Relaxed structures: TiIrGe

In TiIrGe, a fraction x of the Ir atoms was replaced by Co. Every composition used one cell of 12 atoms with 4 of these sites, and the atoms and the lattice relaxed.

Ti4CoIr3Ge4 (Pm), relaxed in PBEsol:
{"group": "Pm", "cell": {"a": 6.21, "b": 3.883, "c": 7.27, "beta": 90.13}, "sites": [["Co", "1a", 0.6458, 0, 0.0564], ["Ge", "1a", 0.2646, 0, 0.1199], ["Ge", "1a", 0.7536, 0, 0.3636], ["Ge", "1b", 0.2404, 0.5, 0.623], ["Ge", "1b", 0.7447, 0.5, 0.8929], ["Ir", "1a", 0.1496, 0, 0.4385], ["Ir", "1b", 0.3542, 0.5, 0.9408], ["Ir", "1b", 0.8404, 0.5, 0.5617], ["Ti", "1a", 0.0233, 0, 0.8133], ["Ti", "1a", 0.5341, 0, 0.6911], ["Ti", "1b", 0.4714, 0.5, 0.3089], ["Ti", "1b", 0.9781, 0.5, 0.1899]]}

Ti4CoIr3Ge4 (Pm), relaxed in HSE06:
{"group": "Pm", "cell": {"a": 6.239, "b": 3.897, "c": 7.256, "beta": 90.28}, "sites": [["Co", "1b", 0.6378, 0.5, 0.9369], ["Ge", "1a", 0.2288, 0, 0.377], ["Ge", "1a", 0.7491, 0, 0.1043], ["Ge", "1b", 0.2578, 0.5, 0.8838], ["Ge", "1b", 0.765, 0.5, 0.636], ["Ir", "1a", 0.3616, 0, 0.0654], ["Ir", "1a", 0.833, 0, 0.4417], ["Ir", "1b", 0.1562, 0.5, 0.5582], ["Ti", "1a", 0.4759, 0, 0.7056], ["Ti", "1a", 0.982, 0, 0.8178], ["Ti", "1b", 0.0201, 0.5, 0.1781], ["Ti", "1b", 0.5327, 0.5, 0.2952]]}

Ti2CoIrGe2 (Pmc21), relaxed in PBEsol:
{"group": "Pmc2_1", "cell": {"a": 3.821, "b": 7.185, "c": 6.203}, "sites": [["Co", "2a", 0, 0.3106, 0.1409], ["Ge", "2a", 0, 0.3826, 0.7592], ["Ge", "2b", 0.5, 0.1441, 0.2429], ["Ir", "2b", 0.5, 0.1868, 0.8498], ["Ti", "2a", 0, 0.0594, 0.5291], ["Ti", "2b", 0.5, 0.4448, 0.478]]}

Ti2CoIrGe2 (Pmc21), relaxed in HSE06:
{"group": "Pmc2_1", "cell": {"a": 3.826, "b": 7.161, "c": 6.252}, "sites": [["Co", "2a", 0, 0.3136, 0.1359], ["Ge", "2a", 0, 0.3774, 0.7565], ["Ge", "2b", 0.5, 0.1489, 0.2441], ["Ir", "2b", 0.5, 0.1823, 0.8552], ["Ti", "2a", 0, 0.0545, 0.528], ["Ti", "2b", 0.5, 0.4513, 0.4802]]}

Ti4Co3IrGe4 (Pm), relaxed in PBEsol:
{"group": "Pm", "cell": {"a": 6.17, "b": 3.786, "c": 7.079, "beta": 90.34}, "sites": [["Co", "1a", 0.1361, 0, 0.4384], ["Co", "1a", 0.6456, 0, 0.0637], ["Co", "1b", 0.8566, 0.5, 0.5617], ["Ge", "1a", 0.2594, 0, 0.1317], ["Ge", "1a", 0.7608, 0, 0.3857], ["Ge", "1b", 0.2338, 0.5, 0.6015], ["Ge", "1b", 0.7473, 0.5, 0.8826], ["Ir", "1b", 0.3533, 0.5, 0.9343], ["Ti", "1a", 0.0268, 0, 0.8021], ["Ti", "1a", 0.5215, 0, 0.6915], ["Ti", "1b", 0.4847, 0.5, 0.3064], ["Ti", "1b", 0.9741, 0.5, 0.2003]]}

Ti4Co3IrGe4 (Pm), relaxed in HSE06:
{"group": "Pm", "cell": {"a": 6.207, "b": 3.81, "c": 7.036, "beta": 90.46}, "sites": [["Co", "1a", 0.1299, 0, 0.4346], ["Co", "1a", 0.6406, 0, 0.0648], ["Co", "1b", 0.8661, 0.5, 0.5681], ["Ge", "1a", 0.2576, 0, 0.1251], ["Ge", "1a", 0.7572, 0, 0.3915], ["Ge", "1b", 0.2397, 0.5, 0.5956], ["Ge", "1b", 0.7456, 0.5, 0.8901], ["Ir", "1b", 0.3552, 0.5, 0.9311], ["Ti", "1a", 0.0217, 0, 0.7889], ["Ti", "1a", 0.518, 0, 0.6939], ["Ti", "1b", 0.4889, 0.5, 0.3031], ["Ti", "1b", 0.9797, 0.5, 0.2132]]}
